Relaxed structures: Mn3P

A uniaxial stress strained Mn3P along [001]. Positive strain is tensile. The atoms and the rest of the lattice relaxed, so that the only stress is the imposed one.

Mn3P (I-4), spin-polarized, relaxed in PBEsol:
{"group": "I-4", "cell": {"a": 8.779, "c": 4.367}, "sites": [["Mn", "8g", 0.029, 0.1477, 0.7624], ["Mn", "8g", 0.081, 0.6044, 0.9679], ["Mn", "8g", 0.1739, 0.72, 0.5077], ["P", "8g", 0.0393, 0.2088, 0.257]]}

Mn3P (I-4), spin-polarized, relaxed in r2SCAN (doubtful):
{"group": "I-4", "cell": {"a": 9.425, "c": 4.656}, "sites": [["Mn", "8g", 0.031, 0.6381, 0.52], ["Mn", "8g", 0.0797, 0.1119, 0.7373], ["Mn", "8g", 0.1765, 0.2186, 0.2494], ["P", "8g", 0.0448, 0.7083, 0.0242]]}

Mn3P (I-4), -1.6% uniaxial strain along [001], spin-polarized, relaxed in PBEsol:
{"group": "I-4", "cell": {"a": 8.821, "c": 4.296}, "sites": [["Mn", "8g", 0.0291, 0.1473, 0.7616], ["Mn", "8g", 0.0802, 0.6037, 0.9718], ["Mn", "8g", 0.174, 0.7202, 0.5087], ["P", "8g", 0.0397, 0.2086, 0.2566]]}

Mn3P (I-4), -1.6% uniaxial strain along [001], spin-polarized, relaxed in r2SCAN (doubtful):
{"group": "I-4", "cell": {"a": 9.457, "c": 4.582}, "sites": [["Mn", "8g", 0.0307, 0.637, 0.0196], ["Mn", "8g", 0.0788, 0.1114, 0.2384], ["Mn", "8g", 0.1765, 0.2193, 0.75], ["P", "8g", 0.0448, 0.7088, 0.5239]]}

Mn3P (I-4), -0.8% uniaxial strain along [001], spin-polarized, relaxed in PBEsol:
{"group": "I-4", "cell": {"a": 8.8, "c": 4.331}, "sites": [["Mn", "8g", 0.0291, 0.1476, 0.762], ["Mn", "8g", 0.0805, 0.604, 0.97], ["Mn", "8g", 0.1739, 0.7201, 0.5083], ["P", "8g", 0.0396, 0.2086, 0.2568]]}

Mn3P (I-4), -0.8% uniaxial strain along [001], spin-polarized, relaxed in r2SCAN (doubtful):
{"group": "I-4", "cell": {"a": 9.44, "c": 4.619}, "sites": [["Mn", "8g", 0.0309, 0.1376, 0.7699], ["Mn", "8g", 0.0793, 0.6117, 0.9879], ["Mn", "8g", 0.1765, 0.7189, 0.4997], ["P", "8g", 0.0448, 0.2085, 0.274]]}

Mn3P (I-4), +0.8% uniaxial strain along [001], spin-polarized, relaxed in PBEsol:
{"group": "I-4", "cell": {"a": 8.759, "c": 4.401}, "sites": [["Mn", "8g", 0.0288, 0.1478, 0.7628], ["Mn", "8g", 0.0815, 0.6047, 0.9656], ["Mn", "8g", 0.174, 0.7199, 0.5072], ["P", "8g", 0.0391, 0.209, 0.2571]]}

Mn3P (I-4), +0.8% uniaxial strain along [001], spin-polarized, relaxed in r2SCAN (doubtful):
{"group": "I-4", "cell": {"a": 9.408, "c": 4.693}, "sites": [["Mn", "8g", 0.0312, 0.1387, 0.7703], ["Mn", "8g", 0.0802, 0.6121, 0.9866], ["Mn", "8g", 0.1763, 0.7182, 0.4991], ["P", "8g", 0.0449, 0.2081, 0.2743]]}

Mn3P (I-4), +1.6% uniaxial strain along [001], spin-polarized, relaxed in PBEsol:
{"group": "I-4", "cell": {"a": 8.74, "c": 4.436}, "sites": [["Mn", "8g", 0.0285, 0.1478, 0.7631], ["Mn", "8g", 0.0821, 0.6051, 0.9632], ["Mn", "8g", 0.1742, 0.7198, 0.5065], ["P", "8g", 0.0388, 0.2093, 0.2573]]}

Mn3P (I-4), +1.6% uniaxial strain along [001], spin-polarized, relaxed in r2SCAN (doubtful):
{"group": "I-4", "cell": {"a": 9.393, "c": 4.731}, "sites": [["Mn", "8g", 0.0314, 0.1392, 0.7706], ["Mn", "8g", 0.0806, 0.6123, 0.9857], ["Mn", "8g", 0.1761, 0.7179, 0.4989], ["P", "8g", 0.045, 0.2079, 0.2744]]}

Mn3P (I-4), +1.6% uniaxial strain along [001], other dimensions held, spin-polarized, relaxed in PBEsol (doubtful):
{"group": "I-4", "cell": {"a": 8.78, "c": 4.436}, "sites": [["Mn", "8g", 0.0289, 0.1475, 0.7631], ["Mn", "8g", 0.0819, 0.6049, 0.9633], ["Mn", "8g", 0.1736, 0.7197, 0.5062], ["P", "8g", 0.0394, 0.2091, 0.2574]]}

Mn3P (I-4), +1.6% uniaxial strain along [001], other dimensions held, spin-polarized, relaxed in r2SCAN (doubtful):
{"group": "I-4", "cell": {"a": 9.424, "c": 4.731}, "sites": [["Mn", "8g", 0.0314, 0.139, 0.7702], ["Mn", "8g", 0.0806, 0.6123, 0.9863], ["Mn", "8g", 0.1763, 0.718, 0.4988], ["P", "8g", 0.045, 0.2078, 0.2743]]}
